Relaxed structures: NbW4

Films of NbW4 with (010) faces were cut to different thicknesses. Each has the bulk's composition, and bare surfaces. Indices refer to the conventional cell of the ordered crystal (Fmmm). On the cubic axes of the simpler crystal in which Nb and W aren't told apart, (010) is of the type {110}. The in-plane lattice was held at the bulk's, and all atoms relaxed.

The (010) surface of NbW4 (Fmmm), 4.5 Å film, relaxed in PBEsol (VASP):
10
Lattice="11.3743 -0.0001 0 -0.4412 3.1373 0 0 0 15.2427" pbc="T T F"
Nb 0 0 6.452
W 4.454 0.626 6.619
W 8.939 1.257 6.615
W 1.994 1.88 6.615
W 6.479 2.511 6.619
W 2.215 0.311 8.628
W 6.699 0.942 8.623
W 4.234 2.195 8.623
W 8.719 2.826 8.628
Nb -0.221 1.569 8.791

The (010) surface of NbW4 (Fmmm), 6.7 Å film, relaxed in PBEsol (VASP):
15
Lattice="11.3743 -0.0001 0 -0.4412 3.1373 0 0 0 17.4855" pbc="T T F"
Nb 0 0 6.415
W 4.48 0.63 6.587
W 8.874 1.248 6.585
W 2.059 1.889 6.585
W 6.453 2.507 6.587
W 2.237 0.315 8.743
W 6.691 0.941 8.743
Nb -0.221 1.569 8.743
W 4.242 2.196 8.743
W 8.696 2.823 8.743
W 4.48 0.63 10.899
W 8.874 1.248 10.901
W 2.059 1.889 10.901
W 6.453 2.507 10.899
Nb 0 0 11.071

The (010) surface of NbW4 (Fmmm), 9.0 Å film, relaxed in PBEsol (VASP):
20
Lattice="11.3743 -0.0001 0 -0.4412 3.1373 0 0 0 19.7282" pbc="T T F"
Nb 0 0 6.448
W 4.477 0.63 6.588
W 8.865 1.247 6.593
W 2.068 1.89 6.593
W 6.456 2.508 6.588
W 2.262 0.318 8.737
W 6.683 0.94 8.748
Nb -0.221 1.569 8.722
W 4.25 2.197 8.748
W 8.671 2.819 8.737
Nb 0 0 11.006
W 4.471 0.629 10.981
W 8.891 1.25 10.991
W 2.042 1.887 10.991
W 6.462 2.508 10.981
W 2.288 0.322 13.135
W 6.677 0.939 13.14
W 4.256 2.198 13.14
W 8.645 2.815 13.135
Nb -0.221 1.569 13.28
